Crystal record: PbCdSSe (R3m)

The starting structure is that of InSe (R3m), with half of the Se replaced by S and In replaced by equal parts of Cd and Pb in one ordered arrangement.

We optimised the atoms and lattice with plane-wave PBE in our DFT code, keeping the symmetry. We then ran the hybrid PBE0@PBE (GPAW) and r2SCAN (our DFT code) on the result. For comparison we relaxed it with the machine-learned potential PET-MAD-S 1.6.

Computing times, on virtual CPUs of a shared Intel Xeon (Granite Rapids) server
Method | k-points | One run
PBE (our DFT code) | 8×8×8 | 64 s on 1 CPU
r2SCAN (our DFT code) | 8×8×8 | 74 s on 1 CPU
PBE0@PBE (GPAW) | 4×4×4 | not given
PET-MAD-S 1.6 | n/a | under 1 s on 1 CPU
One run is the wall time to compute the 4-atom cell from scratch, at fixed geometry with those k-points, plus any analysis of its bands, orbitals and charges, which differs between methods.

Spin-orbit coupling is left out of the properties listed below, though the crystal holds Pb. The formation energy's elemental references include the S8 molecule.

{"space_group": "R3m (No. 160, hexagonal axes)", "abc_angstrom": [4.24, 4.24, 22.847], "angles": [90, 90, 120], "sites": [["S", "3a", 0, 0, 0.8367], ["Se", "3a", 0, 0, 0.6642], ["Cd", "3a", 0, 0, 0.9483], ["Pb", "3a", 0, 0, 0.1085]]}

Cd has 1 S at 2.55 and 3 Se at 2.69 Å; Pb has 3 S at 2.82 Å.

At 0 K, PBE finds no imaginary vibration at the zone centre.

Property | Method and value
Band gap (eV) | PBE gives 1.22, PBE0@PBE gives 2.63, r2SCAN gives 1.61
Formation energy (eV/atom) | PBE gives −0.523, PET-MAD-S 1.6 gives −0.664
Volume per atom (Å³) | PBE gives 29.65, PET-MAD-S 1.6 gives 28.92
Bulk modulus (GPa) | PET-MAD-S 1.6 gives 38
Harmonic-mean electron mass (m_e) | PBE gives 0.162
Harmonic-mean hole mass (m_e) | PBE gives 0.31, r2SCAN gives 0.37
Highest TO phonon at Γ (cm⁻¹) | PBE gives 277, PET-MAD-S 1.6 gives 292

In PBE the gap is direct; the valence edge is mainly Se p.